Relaxed structures: Co2Cu

Hydrostatic pressure was applied to Co2Cu. The atoms and the lattice relaxed at each pressure.

Co2Cu (I4/mcm), at 3 GPa, spin-polarized, relaxed in PBE (VASP):
{"group": "I4/mcm", "cell": {"a": 5.566, "c": 4.53}, "sites": [["Co", "8h", 0.1415, 0.3585, 0], ["Cu", "4a", 0, 0, 0.25]]}

Co2Cu (I4/mcm), at 6 GPa, spin-polarized, relaxed in PBE (VASP):
{"group": "I4/mcm", "cell": {"a": 5.535, "c": 4.507}, "sites": [["Co", "8h", 0.1418, 0.3582, 0], ["Cu", "4a", 0, 0, 0.25]]}

Co2Cu (I4/mcm), at 9 GPa, spin-polarized, relaxed in PBE (VASP):
{"group": "I4/mcm", "cell": {"a": 5.506, "c": 4.486}, "sites": [["Co", "8h", 0.142, 0.358, 0], ["Cu", "4a", 0, 0, 0.25]]}

Co2Cu (I4/mcm), at 12 GPa, spin-polarized, relaxed in PBE (VASP):
{"group": "I4/mcm", "cell": {"a": 5.479, "c": 4.465}, "sites": [["Co", "8h", 0.1422, 0.3578, 0], ["Cu", "4a", 0, 0, 0.25]]}
